Monoclinic SnPt3S2Se6 from first principles

The starting structure is that of PtSe2 (P-3m1), with 1/4 of the Pt replaced by Sn and 1/4 of the Se replaced by S in one ordered arrangement.

We optimised the atoms and lattice with plane-wave HSE06+D3 in VASP, keeping the symmetry. We then ran r2SCAN+D3(BJ)+SOC (our DFT code) and MS-B86bl (VASP) on the result. For comparison we relaxed it with r2SCAN+D3(BJ) (our DFT code).

Computing times, on virtual CPUs of a shared AMD EPYC server
Method | k-points | One run
HSE06+D3 (VASP) | 2×4×2 | not given
r2SCAN+D3(BJ) (our DFT code) | 4×9×4 | 2 min on 2 CPUs
MS-B86bl (VASP) | 4×9×4 | not given
r2SCAN+D3(BJ)+SOC (our DFT code) | 4×9×4 | 2.6 min on 6 CPUs
One run is the wall time to compute the 12-atom cell from scratch, at fixed geometry with those k-points, plus any analysis of its bands, orbitals and charges, which differs between methods. Semilocal runs correct the energies, forces and stresses of HSE06+D3 (VASP) for a coarse k-mesh, and a single run's time leaves them out.

The formation energy's elemental references include the S8 molecule. HSE06+D3 (VASP): In tests on layered crystals, this functional mostly had a layer's own lattice within 1%, but put the layers 2 to 3% too far apart. MS-B86bl is a meta-GGA “made simple”, meant for molecules on metals. MS-B86bl typically makes a semiconductor's gap 0.8 eV too narrow. The HSE06+D3 k-mesh is coarse, which can put its gap about 0.05 eV off.

Property | HSE06+D3 | r2SCAN+D3(BJ) | r2SCAN+D3(BJ)+SOC | MS-B86bl
Band gap (eV) | 1.10 | 0.60 | 0.70 | 0.72
Formation energy (eV/atom) | n/a | −0.463 | n/a | n/a
Volume per atom (Å³) | 22.32 | 22.25 | n/a | n/a

In HSE06+D3 the conduction edge is mainly Pt d and Se p. rVV10 in our DFT code disagrees on the band gap, giving 0.00 eV.

The crystal is monoclinic (Pm). Its primitive cell in POSCAR format:
SnPt3S2Se6
1.0
8.4353 0 -0.0193
0 3.6802 0
-0.858 0 8.6306
S Se Sn Pt
2 6 1 3
Direct
0.7099 0 0.0771
0.4828 0.5 0.3154
0.527 0.5 0.6899
0.2933 0 0.9344
0.0425 0.5 0.2208
0.2153 0 0.5461
0.7883 0 0.4478
0.9503 0.5 0.7758
0.9921 0 0.9994
0.7524 0.5 0.256
0.5026 0 0.4962
0.2435 0.5 0.741